Triclinic GaPO2S2 from first principles

The starting structure is a calculated one from the Open Quantum Materials Database.

Method
HSE06: hybrid DFT (VASP), gave the structure
r2SCAN: meta-GGA DFT (VASP), relaxed for itself
SevenNet-0: machine-learned potential, relaxed for itself

Computing times, on virtual CPUs of a shared Intel Xeon server
Method | k-points | One run
HSE06 (VASP) | 3×3×3 | 8.1 min on 2 CPUs
r2SCAN (VASP) | 6×5×5 | 3.5 min on 1 CPU
MS2 (VASP) | 6×5×5 | 6.8 min on 1 CPU
DD-RSH-CAM (VASP) | 4×3×3 | 3.4 min on 8 CPUs
HSE06+BSE (VASP) | 7×6×6 | 53 min on 16 CPUs
SevenNet-0 | n/a | under 1 s on 1 CPU
One run is the wall time to compute the 6-atom cell from scratch, at fixed geometry with those k-points, plus any analysis of its bands, orbitals and charges, which differs between methods. One run of DD-RSH-CAM (VASP) leaves out the run for its permittivity. Semilocal runs correct the energies, forces and stresses of HSE06 (VASP) for a coarse k-mesh, and a single run's time leaves them out. The time of a method with +BSE in its name includes its semilocal bands and screening, but not the run whose gap it borrows.

The formation energy's elemental references include orthorhombic P and the S8 molecule. The HSE06 k-mesh is coarse, which can put its gap about 0.05 eV off.

Structure
data_GaPO2S2
_symmetry_space_group_name_H-M 'P1'
_symmetry_Int_Tables_number 1
_cell_length_a 5.163
_cell_length_b 5.395
_cell_length_c 5.452
_cell_angle_alpha 93.29
_cell_angle_beta 116.13
_cell_angle_gamma 115.26
loop_
_atom_site_label
_atom_site_fract_x
_atom_site_fract_y
_atom_site_fract_z
O1 0.2451 0.0099 0.8317
O2 0.7145 0.1172 0.7512
P1 0.4974 0.2318 0.7692
S1 0.292 0.3541 0.4232
S2 0.7634 0.5996 0.1045
Ga1 0.9987 0.0002 0.9993

Stability
At 0 K, PBEsol in the program Quantum ESPRESSO finds no imaginary vibration at the zone centre.

Properties
Property | Method and value
Band gap (eV) | HSE06 gives 4.33, r2SCAN gives 3.50
Formation energy (eV/atom) | HSE06 gives −1.329, r2SCAN gives −1.372, SevenNet-0 gives −1.228
Volume per atom (Å³) | HSE06 gives 19.59, r2SCAN gives 19.18, SevenNet-0 gives 20.06
Bulk modulus (GPa) | SevenNet-0 gives 23
Harmonic-mean electron mass (m_e) | r2SCAN gives 0.903
Harmonic-mean hole mass (m_e) | r2SCAN gives 1.23

In HSE06 the gap is indirect. The hybrid DD-RSH-CAM in the program VASP disagrees on the band gap, giving 5.54 eV. Excitons were added by the Bethe-Salpeter equation (HSE06+BSE, in VASP), on r2SCAN bands moved rigidly to the gap of HSE06. In tests, such excitons' binding energies lay 10 to 90% above those of published calculations. The ions are held still. In a polar crystal their screening weakens the real binding, at times severalfold if it is well under 1 eV. The equation's k-mesh and limited bands can put its refractive index 5% off, or 10% near the absorption edge. HSE06's gap is often 1 to 3 eV too narrow in a wide-gap crystal, and about 1 eV in a thin film, which puts the excitons too low by as much, and an index up to 15% too high. In HSE06+BSE, the lowest direct exciton's binding energy is 1.05 eV, the lowest bright exciton's energy is 3.68 eV and the mean refractive index at 589 nm is 2.08. The binding energy counts from the smallest direct gap, and that exciton is bright.